Relaxed structures: La2Zr2O7

In La2Zr2O7, every Zr atom was replaced by Ti or Hf. Each began in the structure of La2Zr2O7, and the atoms and the lattice relaxed within its symmetry.

La2Ti2O7 (Fd-3m), held on the lattice of La2Zr2O7, relaxed in PBEsol (Quantum ESPRESSO):
{"group": "Fd-3m", "origin": 2, "cell": {"a": 10.741}, "sites": [["La", "16c", 0, 0, 0], ["O", "8a", 0.125, 0.125, 0.125], ["O", "48f", 0.071, 0.375, 0.875], ["Ti", "16d", 0, 0, 0.5]]}
